Computed properties of KAuSe2O8 (P-1)

KAuSe2O8 was built from RbAuS2O8 (P-1) by replacing S by Se, then replacing Rb by K.

How was it computed?
Structure relaxed by r2SCAN in our DFT code. Also run on that structure: the hybrid HSE06 (VASP). Relaxed separately: PBEsol (our DFT code).

Computing times, on virtual CPUs of a shared AMD EPYC server
Method | k-points | One run
r2SCAN (our DFT code) | 6×5×3 | 1.8 min on 1 CPU
PBEsol (our DFT code) | 6×5×3 | 78 s on 1 CPU
r2SCAN+D3(BJ)-ATM (our DFT code) | 6×5×3 | 51 s on 1 CPU
TASK (VASP) | 6×5×3 | not given
PBE0 (our DFT code) | 4×3×2 | 91 s on 1 CPU
HSE06 (VASP) | 4×3×2 | not given
HSE06+BSE (VASP) | 6×5×3 | not given
One run is the wall time to compute the 12-atom cell from scratch, at fixed geometry with those k-points, plus any analysis of its bands, orbitals and charges, which differs between methods. The time of a method with +BSE in its name includes its semilocal bands and screening, but not the run whose gap it borrows.

An atom moved by 1.5 Å as the cell relaxed, so its bonds may not be those that it was built with. The cell's proportions changed by 48% as it relaxed. A review of the runs doubts the mean static permittivity, volume per atom, band gap and formation energy from r2SCAN (our DFT code) and r2SCAN+D3(BJ)-ATM (our DFT code), as the cell's symmetry or starting geometry may have kept it from a lower structure.

Where are the atoms?
{"space_group": "P-1 (No. 2)", "abc_angstrom": [4.357, 5.715, 9.02], "angles": [103.46, 97.98, 100.13], "sites": [["O", "2i", 0.3458, 0.2983, 0.5946], ["O", "2i", 0.2082, 0.9492, 0.3158], ["O", "2i", 0.5158, 0.7733, 0.1105], ["O", "2i", 0.1257, 0.4411, 0.2185], ["Se", "2i", 0.3723, 0.6993, 0.2527], ["K", "1a", 0, 0, 0], ["Au", "1b", 0, 0, 0.5]]}

What is known of its stability?
At 0 K, r2SCAN finds no imaginary vibration at the zone centre.

What does the calculation predict?
Method | Band gap (eV) | Formation energy (eV/atom) | Volume per atom (Å³) | Mean static permittivity
r2SCAN | 2.53 | −0.764 | 17.60 | 5.1
HSE06 | 3.81 | n/a | n/a | n/a
PBEsol | 2.19 | −0.758 | 18.54 | 5.3

In r2SCAN the gap is indirect; the valence edge is mainly O p; the conduction edge is mainly O p and Au d. The machine-learned potential MACE-MPA-0+D3(BJ) has no result, as it relaxes the crystal to another structure. Excitons were added by the Bethe-Salpeter equation (HSE06+BSE, in VASP), on r2SCAN bands moved rigidly to the gap of HSE06. In tests, such excitons' binding energies lay 10 to 90% above those of published calculations. The ions are held still. In a polar crystal their screening weakens the real binding, at times severalfold if it is well under 1 eV. HSE06's gap is often 1 to 3 eV too narrow in a wide-gap crystal, and about 1 eV in a thin film, which puts the excitons too low by as much, and an index up to 15% too high. In HSE06+BSE, the lowest direct exciton's binding energy is 2.65 eV and the lowest bright exciton's energy is 2.73 eV. The binding energy counts from the smallest direct gap, and that exciton is dark or weak.